Relaxed structures: Ca2MgPAs

One point defect at a time was put into Ca2MgPAs: P vacancy; As-on-P antisite; As vacancy. The perfect cell has 30 atoms. Its lattice was held, and the atoms relaxed.

A neutral P vacancy in Ca2MgPAs (Cmc21), 30-atom cell, relaxed in r2SCAN:
29
Lattice="4.2182 0 -7.2867 -6.3274 7.9717 0 6.3274 7.9717 0" pbc="T T T"
Ca 4.189 15.35 -7.265
Mg 0.002 9.516 -6.125
Mg 4.322 9.61 -6.124
Mg 8.331 9.617 -6.111
P 4.221 2.763 -5.464
P 2.112 10.737 -5.484
As 0.001 6.885 -5.161
As 4.246 6.975 -5.126
As 8.406 6.99 -5.114
Ca 2.231 4.746 -4.734
Ca 6.332 4.666 -4.703
Ca 4.089 12.724 -4.737
Ca 2.122 8.571 -3.653
Ca -2.119 8.579 -3.637
Ca 6.323 8.612 -3.634
Mg 0.004 6.374 -2.517
Mg 4.235 6.401 -2.479
Mg 2.088 14.394 -2.456
P -2.12 5.174 -1.851
P 2.117 5.151 -1.863
P 0.003 13.139 -1.805
As 0.017 8.949 -1.499
As -4.231 8.977 -1.484
As 4.214 8.971 -1.488
Ca -2.094 11.227 -1.068
Ca 2.11 11.229 -1.127
Ca -0.016 3.284 -1.006
Ca 2.106 7.325 -0.005
Ca -2.077 7.37 -0.001

A neutral P vacancy in Ca2MgPAs (Cmc21), 30-atom cell, relaxed in PBEsol:
29
Lattice="4.1956 0 -7.2047 -6.2934 7.9005 0 6.2934 7.9005 0" pbc="T T T"
Ca 4.16 15.243 -7.179
Mg 0.007 9.446 -6.041
Mg 4.346 9.531 -6.048
Mg 8.233 9.541 -6.039
P 4.171 2.747 -5.398
P 2.131 10.653 -5.398
As 0.002 6.819 -5.119
As 4.229 6.897 -5.082
As 8.355 6.919 -5.066
Ca 2.211 4.715 -4.684
Ca 4.084 12.63 -4.68
Ca 6.3 4.621 -4.64
Ca -2.112 8.499 -3.6
Ca 2.114 8.468 -3.624
Ca 6.286 8.494 -3.568
Mg 0.003 6.313 -2.481
Mg 4.206 6.329 -2.439
Mg 2.083 14.263 -2.409
P -2.107 5.111 -1.808
P 2.102 5.077 -1.834
P 0.003 13.012 -1.758
As -4.206 8.921 -1.48
As 0.021 8.886 -1.497
As 4.18 8.908 -1.49
Ca 2.099 11.121 -1.191
Ca -2.079 11.128 -1.05
Ca -0.02 3.254 -1.001
Ca 2.093 7.248 -0.014
Ca -2.058 7.324 -0.004

A neutral As-on-P antisite in Ca2MgPAs (Cmc21), 30-atom cell, relaxed in r2SCAN:
30
Lattice="4.2182 0 -7.2867 -6.3274 7.9717 0 6.3274 7.9717 0" pbc="T T T"
Ca 2.102 7.341 -7.277
Ca 6.325 7.366 -7.271
Ca 4.228 15.315 -7.278
Mg 0.001 9.538 -6.129
Mg 4.186 9.528 -6.129
Mg 8.467 9.529 -6.137
P 4.229 2.803 -5.49
P 2.099 10.774 -5.471
As 6.328 10.802 -5.452
As 0 6.98 -5.122
As 4.213 6.974 -5.123
As 8.441 6.974 -5.128
Ca 2.149 4.721 -4.713
Ca 6.324 4.702 -4.737
Ca 4.182 12.697 -4.717
Ca -2.105 8.6 -3.633
Ca 2.103 8.586 -3.63
Ca 6.329 8.551 -3.618
Mg -0.002 6.398 -2.488
Mg 4.213 6.405 -2.476
Mg 2.116 14.376 -2.485
P 0 13.149 -1.851
P -2.11 5.17 -1.837
P 2.11 5.178 -1.825
As -4.213 8.963 -1.481
As -0.007 8.966 -1.48
As 4.22 8.962 -1.483
Ca 0.003 3.262 -1.104
Ca -2.11 11.247 -1.075
Ca 2.107 11.239 -1.116

A neutral As-on-P antisite in Ca2MgPAs (Cmc21), 30-atom cell, relaxed in PBEsol:
30
Lattice="4.1956 0 -7.2047 -6.2934 7.9005 0 6.2934 7.9005 0" pbc="T T T"
Ca 2.092 7.283 -7.201
Ca 6.29 7.308 -7.195
Ca 4.205 15.187 -7.202
Mg 0.002 9.459 -6.056
Mg 4.164 9.451 -6.054
Mg 8.421 9.452 -6.063
P 4.206 2.797 -5.414
P 2.087 10.697 -5.392
As 6.293 10.729 -5.37
As 0 6.9 -5.083
As 4.192 6.896 -5.083
As 8.395 6.897 -5.088
Ca 2.142 4.678 -4.657
Ca 6.29 4.658 -4.682
Ca 4.155 12.583 -4.661
Ca -2.093 8.516 -3.599
Ca 2.091 8.5 -3.596
Ca 6.295 8.464 -3.583
Mg -0.003 6.333 -2.456
Mg 2.105 14.24 -2.451
Mg 4.191 6.34 -2.442
P -2.099 5.103 -1.799
P 2.099 5.111 -1.787
P 0 13.012 -1.814
As -4.19 8.899 -1.483
As -0.007 8.901 -1.481
As 4.197 8.898 -1.484
Ca 0.003 3.234 -1.093
Ca -2.098 11.149 -1.059
Ca 2.095 11.14 -1.104

A neutral As vacancy in Ca2MgPAs (Cmc21), 30-atom cell, spin-polarized, relaxed in r2SCAN:
29
Lattice="4.2182 0 -7.2867 -6.3274 7.9717 0 6.3274 7.9717 0" pbc="T T T"
Ca 6.316 7.356 -7.282
Mg 0.002 9.548 -6.149
Mg 4.215 9.542 -6.132
Mg 8.438 9.548 -6.134
P 4.22 2.812 -5.49
P 2.115 10.777 -5.49
P 6.32 10.782 -5.478
As 4.166 6.974 -5.124
As 8.494 6.974 -5.135
Ca 6.333 4.703 -4.751
Ca 2.14 4.612 -4.639
Ca 4.179 12.581 -4.618
Ca -2.079 8.61 -3.648
Ca 2.079 8.601 -3.642
Ca 6.33 8.588 -3.632
Mg -0.007 6.338 -2.566
Mg 4.205 6.415 -2.476
Mg 2.127 14.39 -2.486
P 0.008 13.176 -1.861
P -2.135 5.173 -1.762
P 2.123 5.17 -1.784
As 0 8.949 -1.505
As -4.21 8.987 -1.51
As 4.212 8.978 -1.491
Ca 0.001 3.29 -1.065
Ca 2.091 11.249 -1.079
Ca -2.092 11.263 -1.078
Ca -2.099 7.391 -0.01
Ca 0.002 15.359 -0.02

A neutral As vacancy in Ca2MgPAs (Cmc21), 30-atom cell, spin-polarized, relaxed in PBEsol:
29
Lattice="4.1956 0 -7.2047 -6.2934 7.9005 0 6.2934 7.9005 0" pbc="T T T"
Mg 4.207 9.472 -6.069
Mg 8.38 9.47 -6.052
Mg 0 9.424 -6.036
P 4.209 2.776 -5.41
P 2.089 10.669 -5.412
P 6.287 10.737 -5.397
As 4.163 6.895 -5.086
As 8.426 6.893 -5.086
Ca 6.298 4.645 -4.674
Ca 2.165 4.568 -4.612
Ca 4.121 12.464 -4.591
Ca -2.126 8.536 -3.573
Ca 2.123 8.526 -3.579
Ca 6.296 8.526 -3.599
Mg -0.004 6.313 -2.595
Mg 4.2 6.345 -2.446
Mg 2.094 14.248 -2.44
P -2.105 5.134 -1.771
P 2.099 5.128 -1.802
P 0.003 13.02 -1.796
As -4.201 8.902 -1.467
As 0.005 8.89 -1.516
As 4.198 8.915 -1.482
Ca 0.011 3.274 -1.056
Ca -2.101 11.164 -1.058
Ca 2.091 11.154 -1.068
Ca -2.054 7.326 -0.029
Ca 2.084 7.284 -0.01
Ca -0.025 15.221 -0.019
